Crystal record: ErPtCu4 (F-43m)

This crystal was derived from LuPtCu4 (F-43m; itself made from ErPdCu4 by substitution) by replacing Lu by Er.

Method
LDA: plane-wave DFT (VASP), gave the structure
PET-OMat-S: machine-learned potential, relaxed for itself

Computing times, on virtual CPUs of a shared server
Method | k-points | One run
LDA (VASP) | 10×10×10 | 1.9 min on 12 CPUs
PET-OMat-S | n/a | under 1 s on 1 CPU
One run is the wall time to compute the 6-atom cell from scratch, at fixed geometry with those k-points, plus any analysis of its bands, orbitals and charges, which differs between methods.

The density of states is a broadened average over interpolated bands, and can be 20% or more from the value at the Fermi level itself. LDA: The 4f electrons are frozen in the core as in Lu3+, so there are no 4f levels or moments; without U the 4f levels lie too near the Fermi level. The spins were started parallel, and another order may lie lower.

Structure
The crystal is cubic, F-43m (No. 216), with a = 6.866 Å. Its sites are Cu 16e (0.124, 0.124, 0.376); Er 4a (0, 0, 0); Pt 4d (1/4, 1/4, 3/4).

Stability
At 0 K, PET-OMat-S finds no imaginary vibration in a supercell of 48 atoms.

Properties
Formation energy (eV/atom): LDA gives −0.353, PET-OMat-S gives −0.416
Spin moment per atom (μB): LDA gives 0.42
Volume per atom (Å³): LDA gives 13.49, PET-OMat-S gives 14.40
Bulk modulus (GPa): PET-OMat-S gives 131
Density of states at E_F (states/eV per atom): LDA gives 2.18

It has no band gap in LDA, and the states at the Fermi level are mainly Er f. All-electron LDA in the program FLEUR disagrees on the density of states at E_F, giving 2.94 states/eV per atom.